Orthorhombic HgP2 from first principles

The starting structure is a calculated one from the Open Quantum Materials Database.

The geometry is from r2SCAN (our DFT code, 500 eV cutoff) under symmetry constraints. Single-point runs followed with the hybrid HSE06 (VASP).

Computing times, on virtual CPUs of a shared AMD EPYC server
Method | k-points | One run
r2SCAN (our DFT code) | 3×5×5 | 65 s on 1 CPU
TASK (GPAW) | 3×5×5 | not given
MS-PBEl (VASP) | 3×5×5 | not given
HSE06 (VASP) | 2×3×3 | not given
DD-RSH-CAM (our DFT code) | 2×3×3 | 78 s on 1 CPU
One run is the wall time to compute the 12-atom cell from scratch, at fixed geometry with those k-points, plus any analysis of its bands, orbitals and charges, which differs between methods. One run of DD-RSH-CAM (our DFT code) leaves out the run for its permittivity.

Spin-orbit coupling is left out of the properties listed below, though the crystal holds Hg. The formation energy's elemental references include orthorhombic P. For the thermal conductivity, force constants were fitted to randomly displaced supercells, with k-meshes of their own, for the phonons' Boltzmann equation with three-phonon, four-phonon and isotope scattering. The crystal is perfect, ordered and at its 0 K volume, and conduction and scattering by electrons are left out. With r2SCAN or PBEsol, half of about 90 measured crystals came within a fifth and nine in ten within a factor of 2, not counting the softest and most anharmonic, for which no value is given. Heat that tunnels between modes is added, by Wigner's formula. A learned potential lacks long-range dipole forces, and is typically 10 to 25% from DFT.

data_HgP2
_symmetry_space_group_name_H-M 'Pna21'
_symmetry_Int_Tables_number 33
_cell_length_a 9.87
_cell_length_b 5.444
_cell_length_c 5.152
_cell_angle_alpha 90
_cell_angle_beta 90
_cell_angle_gamma 90
loop_
_atom_site_label
_atom_site_fract_x
_atom_site_fract_y
_atom_site_fract_z
P1 0.0082 0.2707 0.8435
P2 0.3806 0.0627 0.1488
Hg1 0.3415 0.3904 0.4984

At 0 K, r2SCAN finds no imaginary vibration at the zone centre.

Band gap (eV): r2SCAN gives 1.47, HSE06 gives 1.93
Formation energy (eV/atom): r2SCAN gives −0.010
Volume per atom (Å³): r2SCAN gives 23.07
Mean lattice thermal conductivity at 300 K (W/(m K)): r2SCAN gives 1.9

In r2SCAN the gap is indirect; the valence edge is mainly P p; the conduction edge is mainly P s and Hg s. PBEsol in our DFT code disagrees on the mean lattice thermal conductivity at 300 K, giving 2.9 W/(m K). The machine-learned potential PET-OMat-S+D3(BJ) disagrees on the mean lattice thermal conductivity at 300 K, giving 1.3 W/(m K).